Relaxed structures: Y2CoMnO6

Films of Y2CoMnO6 with (010) faces were cut to different thicknesses. Each has the bulk's composition, and bare surfaces. The in-plane lattice was held at the bulk's, and all atoms relaxed.

Y2CoMnO6 (P21/c), spin-polarized, relaxed in r2SCAN:
{"group": "P2_1/c", "cell": {"a": 5.227, "b": 5.568, "c": 9.101, "beta": 124.73}, "sites": [["Co", "2a", 0, 0, 0], ["Mn", "2d", 0.5, 0, 0.5], ["O", "4e", 0.1516, 0.6871, 0.9489], ["O", "4e", 0.2625, 0.2093, 0.9435], ["O", "4e", 0.3642, 0.5351, 0.7576], ["Y", "4e", 0.2295, 0.5726, 0.2494]]}

Y2CoMnO6 (P21/c), spin-polarized, relaxed in PBEsol:
{"group": "P2_1/c", "cell": {"a": 5.168, "b": 5.559, "c": 8.977, "beta": 124.62}, "sites": [["Co", "2a", 0, 0, 0], ["Mn", "2d", 0.5, 0, 0.5], ["O", "4e", 0.1487, 0.6873, 0.9496], ["O", "4e", 0.2641, 0.2069, 0.9462], ["O", "4e", 0.3575, 0.5312, 0.754], ["Y", "4e", 0.2284, 0.5755, 0.2498]]}

The (010) surface of Y2CoMnO6 (P21/c), 5.6 Å film, spin-polarized, relaxed in r2SCAN:
20
Lattice="5.227 0.0094 0 -0.0558 7.4801 0 0 0 18.0793" pbc="T T F"
O 0.935 0.168 6.778
O 0.933 3.582 6.792
Y 0.12 5.608 7.543
Mn 2.549 0.054 7.645
O 3.043 1.878 7.735
Co 2.512 3.715 7.673
O 2.27 5.611 7.74
Y 0.115 1.872 7.986
O 4.094 4.057 8.622
O 4.087 7.154 8.619
O 1.508 0.312 9.457
O 1.502 3.409 9.461
Y 2.7 5.617 10.094
O 4.911 1.875 10.339
O 0.401 5.614 10.345
Mn 5.135 3.798 10.434
Co 5.098 7.459 10.407
Y 2.761 1.873 10.536
O 3.521 3.913 11.301
O 3.518 7.327 11.287

The (010) surface of Y2CoMnO6 (P21/c), 5.6 Å film, spin-polarized, relaxed in PBEsol:
20
Lattice="5.1677 0.0001 0 -0.0684 7.3876 0 0 0 18.0793" pbc="T T F"
O 0.915 0.161 6.778
O 0.906 3.538 6.782
Y 0.107 5.536 7.545
Mn 2.517 0.051 7.645
O 3.006 1.848 7.725
Co 2.473 3.661 7.679
O 2.251 5.544 7.736
Y 0.111 1.851 8.002
O 4.043 3.987 8.635
O 4.033 7.068 8.653
O 1.494 0.293 9.444
O 1.483 3.375 9.427
Y 2.661 5.544 10.078
O 4.869 1.85 10.343
Mn 5.067 3.745 10.434
O 0.388 5.542 10.355
Co 5.023 7.355 10.4
Y 2.725 1.842 10.534
O 3.464 3.855 11.301
O 3.455 7.232 11.297

The (010) surface of Y2CoMnO6 (P21/c), 8.3 Å film, spin-polarized, relaxed in PBEsol (doubtful):
30
Lattice="5.1677 0.0001 0 -0.0684 7.3876 0 0 0 20.8586" pbc="T T F"
O 0.996 0.136 6.795
O 0.974 3.522 6.811
Y 0.152 5.504 7.441
O 3.131 1.842 7.495
Mn 2.588 0.083 7.692
Co 2.558 3.616 7.725
O 2.295 5.533 7.749
Y 0.143 1.83 8.01
O 4.172 4.036 8.781
O 4.14 7.018 8.759
O 1.58 0.362 9.418
O 1.533 3.344 9.448
Y 2.676 5.557 10.004
O 4.628 1.846 10.316
Co 0 0 10.429
Mn -0.034 3.694 10.429
O 0.472 5.542 10.543
Y 2.423 1.831 10.855
O 3.567 4.043 11.41
O 3.52 7.026 11.441
O 0.959 0.37 12.099
O 0.928 3.352 12.078
Y 4.956 5.558 12.848
O 2.805 1.855 13.109
Co 2.541 3.772 13.134
Mn 2.511 7.305 13.166
Y 4.947 1.884 13.418
O 1.969 5.546 13.364
O 4.125 3.866 14.047
O 4.103 7.252 14.063

The (010) surface of Y2CoMnO6 (P21/c), 11.1 Å film, spin-polarized, relaxed in r2SCAN:
40
Lattice="5.227 0.0094 0 -0.0558 7.4801 0 0 0 23.6379" pbc="T T F"
O 0.752 3.62 6.728
O 0.965 0.176 6.813
O 3.107 1.807 7.398
Y 0.079 5.577 7.417
Co 2.466 3.637 7.594
O 2.241 5.658 7.748
Mn 2.513 0.099 7.754
Y 0.034 1.912 7.933
O 4.105 7.126 8.67
O 4.205 4.149 8.833
O 1.68 0.38 9.354
O 1.546 3.35 9.445
Y 2.735 5.577 10.006
O 4.669 1.934 10.208
Co 5.222 0.034 10.404
Mn -0.014 3.715 10.422
O 0.518 5.555 10.54
Y 2.526 1.904 10.883
O 3.66 4.126 11.487
O 3.529 7.071 11.574
O 0.944 3.326 12.064
O 1.075 0.381 12.151
Y 5.111 5.648 12.755
O 3.16 1.82 13.097
Co 2.581 3.769 13.234
Mn 2.571 7.46 13.216
O 2.027 5.669 13.429
Y 0.149 1.833 13.632
O 4.132 7.094 14.193
O 4.265 4.125 14.284
O 1.62 0.404 14.805
O 1.52 3.381 14.968
Y 2.619 5.657 15.705
O 4.883 1.923 15.89
Mn 5.098 3.844 15.884
Co 5.052 7.381 16.044
Y 2.721 1.842 16.221
O 0.466 5.542 16.24
O 3.551 3.921 16.825
O 3.338 7.365 16.91

The (010) surface of Y2CoMnO6 (P21/c), 11.1 Å film, spin-polarized, relaxed in PBEsol:
40
Lattice="5.1677 0.0001 0 -0.0684 7.3876 0 0 0 23.6379" pbc="T T F"
O 0.941 0.133 6.838
O 0.778 3.561 6.794
O 3.096 1.822 7.477
Y 0.085 5.51 7.495
Mn 2.54 0.072 7.735
Co 2.446 3.589 7.671
O 2.268 5.555 7.768
Y 0.074 1.84 7.997
O 4.09 7.023 8.827
O 4.119 4.054 8.901
O 1.562 0.363 9.452
O 1.502 3.362 9.461
Y 2.673 5.547 10.031
O 4.625 1.851 10.273
Co 5.163 0.03 10.464
Mn 5.131 3.673 10.465
O 0.465 5.551 10.567
Y 2.469 1.864 10.859
O 3.539 4.076 11.537
O 3.493 7.014 11.552
O 0.989 0.382 12.101
O 0.943 3.32 12.086
Y 5.019 5.558 12.779
O 3.083 1.857 13.07
Co 2.545 3.724 13.174
Mn 2.513 7.367 13.173
O 2.007 5.545 13.365
Y 0.124 1.854 13.606
O 4.112 4.057 14.186
O 4.051 7.056 14.177
O 1.57 0.36 14.737
O 1.54 3.329 14.811
Y 2.624 5.534 15.641
O 4.887 1.862 15.87
Mn 5.09 3.766 15.903
Co 4.996 7.283 15.967
Y 2.703 1.816 16.143
O 0.478 5.515 16.161
O 3.491 3.826 16.8
O 3.328 7.255 16.844
